Relaxed structures: Sr3CrN3

A uniaxial stress strained Sr3CrN3 along [1-100]. Positive strain is tensile. Indices refer to the conventional cell of the ordered crystal (P63/m). The atoms and the rest of the lattice relaxed, so that the only stress is the imposed one.

Sr3CrN3 (P63/m), +1% uniaxial strain along [1-100], relaxed in PBE (Quantum ESPRESSO):
{"group": "P2_1/m", "cell": {"a": 7.822, "b": 5.226, "c": 7.881, "beta": 119.75}, "sites": [["Cr", "2e", 0.3344, 0.25, 0.6669], ["N", "2e", 0.1246, 0.25, 0.4398], ["N", "2e", 0.3155, 0.25, 0.876], ["N", "2e", 0.4366, 0.75, 0.315], ["Sr", "2e", 0.0828, 0.75, 0.3596], ["Sr", "2e", 0.2764, 0.75, 0.9185], ["Sr", "2e", 0.3583, 0.25, 0.2766]]}

Sr3CrN3 (P63/m), +2% uniaxial strain along [1-100], relaxed in PBE (Quantum ESPRESSO):
{"group": "P2_1/m", "cell": {"a": 7.824, "b": 5.209, "c": 7.94, "beta": 119.52}, "sites": [["Cr", "2e", 0.3355, 0.25, 0.6672], ["N", "2e", 0.1268, 0.25, 0.4421], ["N", "2e", 0.3159, 0.25, 0.8744], ["N", "2e", 0.4358, 0.75, 0.3149], ["Sr", "2e", 0.0821, 0.75, 0.3609], ["Sr", "2e", 0.2781, 0.75, 0.9205], ["Sr", "2e", 0.3585, 0.25, 0.2786]]}

Sr3CrN3 (P63/m), +3% uniaxial strain along [1-100], relaxed in PBE (Quantum ESPRESSO):
{"group": "P2_1/m", "cell": {"a": 7.828, "b": 5.19, "c": 8.0, "beta": 119.29}, "sites": [["Cr", "2e", 0.3309, 0.75, 0.6674], ["N", "2e", 0.1202, 0.75, 0.6851], ["N", "2e", 0.3155, 0.75, 0.4444], ["N", "2e", 0.4435, 0.25, 0.1272], ["Sr", "2e", 0.0778, 0.25, 0.7192], ["Sr", "2e", 0.2809, 0.25, 0.3621], ["Sr", "2e", 0.3573, 0.75, 0.0774]]}

Sr3CrN3 (P63/m), +3% uniaxial strain along [1-100], other dimensions held, relaxed in PBE (Quantum ESPRESSO):
{"group": "P2_1/m", "cell": {"a": 7.822, "b": 5.243, "c": 7.999, "beta": 119.27}, "sites": [["Cr", "2e", 0.3367, 0.25, 0.6675], ["N", "2e", 0.1289, 0.25, 0.4443], ["N", "2e", 0.3164, 0.25, 0.873], ["N", "2e", 0.4346, 0.75, 0.3148], ["Sr", "2e", 0.0817, 0.75, 0.3624], ["Sr", "2e", 0.2799, 0.75, 0.9223], ["Sr", "2e", 0.359, 0.25, 0.2808]]}
